Relaxed structures: Pt3Se4Te2

Hydrostatic pressure was applied to Pt3Se4Te2. The atoms and the lattice relaxed at each pressure.

Pt3Se4Te2 (Cm), relaxed in rev-vdW-DF2 (VASP):
{"group": "Cm", "cell": {"a": 12.142, "b": 3.892, "c": 8.392, "beta": 93.12}, "sites": [["Pt", "2a", 0.0044, 0, 0.003], ["Pt", "2a", 0.1671, 0.5, 0.3273], ["Pt", "2a", 0.3341, 0, 0.6636], ["Se", "2a", 0.0291, 0.5, 0.8074], ["Se", "2a", 0.2011, 0, 0.1349], ["Se", "2a", 0.3611, 0.5, 0.465], ["Se", "2a", 0.4747, 0, 0.1941], ["Te", "2a", 0.1288, 0, 0.533], ["Te", "2a", 0.2996, 0.5, 0.8716]]}

Pt3Se4Te2 (Cm), at 1.5 GPa, relaxed in r2SCAN+D3(BJ) (VASP):
{"group": "Cm", "cell": {"a": 12.008, "b": 3.845, "c": 8.304, "beta": 93.26}, "sites": [["Pt", "2a", 0.0046, 0, 0.0028], ["Pt", "2a", 0.1671, 0.5, 0.3273], ["Pt", "2a", 0.3338, 0, 0.6642], ["Se", "2a", 0.0294, 0.5, 0.8072], ["Se", "2a", 0.2018, 0, 0.1347], ["Se", "2a", 0.3612, 0.5, 0.4653], ["Se", "2a", 0.4747, 0, 0.1937], ["Te", "2a", 0.1283, 0, 0.5328], ["Te", "2a", 0.2992, 0.5, 0.8721]]}

Pt3Se4Te2 (Cm), at 1.5 GPa, relaxed in rev-vdW-DF2 (VASP):
{"group": "Cm", "cell": {"a": 11.96, "b": 3.881, "c": 8.325, "beta": 92.17}, "sites": [["Pt", "2a", 0.0041, 0, 0.0037], ["Pt", "2a", 0.167, 0.5, 0.3274], ["Pt", "2a", 0.3347, 0, 0.6627], ["Se", "2a", 0.0307, 0.5, 0.8068], ["Se", "2a", 0.2024, 0, 0.1338], ["Se", "2a", 0.3631, 0.5, 0.4625], ["Se", "2a", 0.4724, 0, 0.1963], ["Te", "2a", 0.1274, 0, 0.5348], ["Te", "2a", 0.2982, 0.5, 0.872]]}

Pt3Se4Te2 (Cm), at 3 GPa, relaxed in r2SCAN+D3(BJ) (VASP):
{"group": "Cm", "cell": {"a": 11.847, "b": 3.836, "c": 8.239, "beta": 92.37}, "sites": [["Pt", "2a", 0.0044, 0, 0.0032], ["Pt", "2a", 0.167, 0.5, 0.3274], ["Pt", "2a", 0.3342, 0, 0.6635], ["Se", "2a", 0.0308, 0.5, 0.8063], ["Se", "2a", 0.2029, 0, 0.1336], ["Se", "2a", 0.3628, 0.5, 0.4632], ["Se", "2a", 0.4729, 0, 0.1956], ["Te", "2a", 0.1271, 0, 0.5345], ["Te", "2a", 0.298, 0.5, 0.8728]]}

Pt3Se4Te2 (Cm), at 3 GPa, relaxed in rev-vdW-DF2 (VASP):
{"group": "Cm", "cell": {"a": 11.828, "b": 3.87, "c": 8.267, "beta": 91.49}, "sites": [["Pt", "2a", 0.0041, 0, 0.004], ["Pt", "2a", 0.1669, 0.5, 0.3275], ["Pt", "2a", 0.335, 0, 0.6622], ["Se", "2a", 0.0318, 0.5, 0.806], ["Se", "2a", 0.2034, 0, 0.133], ["Se", "2a", 0.3643, 0.5, 0.4607], ["Se", "2a", 0.4709, 0, 0.1978], ["Te", "2a", 0.1264, 0, 0.5362], ["Te", "2a", 0.2972, 0.5, 0.8726]]}

Pt3Se4Te2 (Cm), at 4.5 GPa, relaxed in r2SCAN+D3(BJ) (VASP):
{"group": "Cm", "cell": {"a": 11.718, "b": 3.827, "c": 8.186, "beta": 91.66}, "sites": [["Pt", "2a", 0.0043, 0, 0.0036], ["Pt", "2a", 0.1669, 0.5, 0.3275], ["Pt", "2a", 0.3346, 0, 0.6629], ["Se", "2a", 0.0318, 0.5, 0.8056], ["Se", "2a", 0.2039, 0, 0.1328], ["Se", "2a", 0.3641, 0.5, 0.4615], ["Se", "2a", 0.4714, 0, 0.1971], ["Te", "2a", 0.1261, 0, 0.5359], ["Te", "2a", 0.2971, 0.5, 0.8732]]}

Pt3Se4Te2 (Cm), at 6 GPa, relaxed in r2SCAN+D3(BJ) (VASP):
{"group": "Cm", "cell": {"a": 11.615, "b": 3.819, "c": 8.14, "beta": 91.11}, "sites": [["Pt", "2a", 0.0041, 0, 0.0038], ["Pt", "2a", 0.1669, 0.5, 0.3275], ["Pt", "2a", 0.3349, 0, 0.6624], ["Se", "2a", 0.0326, 0.5, 0.8051], ["Se", "2a", 0.2046, 0, 0.1322], ["Se", "2a", 0.3651, 0.5, 0.4601], ["Se", "2a", 0.4702, 0, 0.1983], ["Te", "2a", 0.1253, 0, 0.5369], ["Te", "2a", 0.2963, 0.5, 0.8736]]}

Pt3Se4Te2 (Cm), at 6 GPa, relaxed in rev-vdW-DF2 (VASP):
{"group": "Cm", "cell": {"a": 11.627, "b": 3.848, "c": 8.175, "beta": 90.52}, "sites": [["Pt", "2a", 0.0039, 0, 0.0046], ["Pt", "2a", 0.1668, 0.5, 0.3276], ["Pt", "2a", 0.3357, 0, 0.6611], ["Se", "2a", 0.0333, 0.5, 0.8051], ["Se", "2a", 0.2049, 0, 0.1318], ["Se", "2a", 0.3662, 0.5, 0.4577], ["Se", "2a", 0.4685, 0, 0.2003], ["Te", "2a", 0.1248, 0, 0.5384], ["Te", "2a", 0.2958, 0.5, 0.8734]]}
